Relaxed structures: In3GaSe3S

Biaxial strain was applied to In3GaSe3S in the (0001) plane. Positive strain is tensile. Indices refer to the conventional cell of the ordered crystal (P3m1). The atoms and the rest of the lattice relaxed, so that the only stress is the imposed one.

In3GaSe3S (P3m1), relaxed in PBE+D3(BJ) (Quantum ESPRESSO):
{"group": "P3m1", "cell": {"a": 3.919, "c": 16.408}, "sites": [["Ga", "1b", "1/3", "2/3", 0.163], ["In", "1b", "1/3", "2/3", 0.3228], ["In", "1c", "2/3", "1/3", 0.6713], ["In", "1c", "2/3", "1/3", 0.8414], ["S", "1b", "1/3", "2/3", 0.9123], ["Se", "1b", "1/3", "2/3", 0.5892], ["Se", "1c", "2/3", "1/3", 0.095], ["Se", "1c", "2/3", "1/3", 0.405]]}

In3GaSe3S (P3m1), -2.4% biaxial strain in the (0001) plane, relaxed in PBE+D3(BJ) (Quantum ESPRESSO):
{"group": "P3m1", "cell": {"a": 3.825, "c": 16.628}, "sites": [["Ga", "1b", "1/3", "2/3", 0.1643], ["In", "1b", "1/3", "2/3", 0.3217], ["In", "1c", "2/3", "1/3", 0.6723], ["In", "1c", "2/3", "1/3", 0.8397], ["S", "1b", "1/3", "2/3", 0.913], ["Se", "1b", "1/3", "2/3", 0.5882], ["Se", "1c", "2/3", "1/3", 0.0948], ["Se", "1c", "2/3", "1/3", 0.406]]}

In3GaSe3S (P3m1), -1.2% biaxial strain in the (0001) plane, relaxed in PBE+D3(BJ) (Quantum ESPRESSO):
{"group": "P3m1", "cell": {"a": 3.872, "c": 16.534}, "sites": [["Ga", "1b", "1/3", "2/3", 0.1639], ["In", "1b", "1/3", "2/3", 0.3223], ["In", "1c", "2/3", "1/3", 0.6717], ["In", "1c", "2/3", "1/3", 0.8402], ["S", "1b", "1/3", "2/3", 0.9124], ["Se", "1b", "1/3", "2/3", 0.5887], ["Se", "1c", "2/3", "1/3", 0.0952], ["Se", "1c", "2/3", "1/3", 0.4056]]}

In3GaSe3S (P3m1), +1.2% biaxial strain in the (0001) plane, relaxed in PBE+D3(BJ) (Quantum ESPRESSO):
{"group": "P3m1", "cell": {"a": 3.966, "c": 16.283}, "sites": [["Ga", "1b", "1/3", "2/3", 0.1622], ["In", "1b", "1/3", "2/3", 0.3234], ["In", "1c", "2/3", "1/3", 0.6708], ["In", "1c", "2/3", "1/3", 0.8423], ["S", "1b", "1/3", "2/3", 0.9119], ["Se", "1b", "1/3", "2/3", 0.5897], ["Se", "1c", "2/3", "1/3", 0.0951], ["Se", "1c", "2/3", "1/3", 0.4046]]}

In3GaSe3S (P3m1), +2.4% biaxial strain in the (0001) plane, relaxed in PBE+D3(BJ) (Quantum ESPRESSO):
{"group": "P3m1", "cell": {"a": 4.013, "c": 16.16}, "sites": [["Ga", "1b", "1/3", "2/3", 0.1614], ["In", "1b", "1/3", "2/3", 0.3241], ["In", "1c", "2/3", "1/3", 0.6702], ["In", "1c", "2/3", "1/3", 0.8433], ["S", "1b", "1/3", "2/3", 0.9116], ["Se", "1b", "1/3", "2/3", 0.5901], ["Se", "1c", "2/3", "1/3", 0.0951], ["Se", "1c", "2/3", "1/3", 0.4042]]}

In3GaSe3S (P3m1), +2.4% biaxial strain in the (0001) plane, other dimensions held, relaxed in PBE+D3(BJ) (Quantum ESPRESSO):
{"group": "P3m1", "cell": {"a": 4.013, "c": 16.408}, "sites": [["Ga", "1b", "1/3", "2/3", 0.1627], ["In", "1b", "1/3", "2/3", 0.3233], ["In", "1c", "2/3", "1/3", 0.6711], ["In", "1c", "2/3", "1/3", 0.842], ["S", "1b", "1/3", "2/3", 0.9097], ["Se", "1b", "1/3", "2/3", 0.5919], ["Se", "1c", "2/3", "1/3", 0.097], ["Se", "1c", "2/3", "1/3", 0.4025]]}
